Relaxed structures: CrTe

Films of CrTe with (11-20) faces were cut to different thicknesses. Each has the bulk's composition, and bare surfaces. The in-plane lattice was held at the bulk's, and all atoms relaxed.

The (11-20) surface of CrTe (P63/mmc), 10.1 Å film, spin-polarized, relaxed in PBEsol:
20
Lattice="5.9285 0 0 0 6.992 0 0 0 21.074" pbc="T T F"
Te 1.482 1.271 6.446
Te 4.446 5.721 6.446
Cr 0 3.496 6.812
Cr 2.964 3.496 6.812
Cr 0 0 8.447
Cr 2.964 0 8.447
Te 4.446 2.266 8.62
Te 1.482 4.726 8.62
Te 1.482 1.156 10.537
Cr 0 3.496 10.537
Cr 2.964 3.496 10.537
Te 4.446 5.836 10.537
Te 4.446 2.266 12.454
Te 1.482 4.726 12.454
Cr 0 0 12.627
Cr 2.964 0 12.627
Cr 0 3.496 14.262
Cr 2.964 3.496 14.262
Te 1.482 1.271 14.628
Te 4.446 5.721 14.628
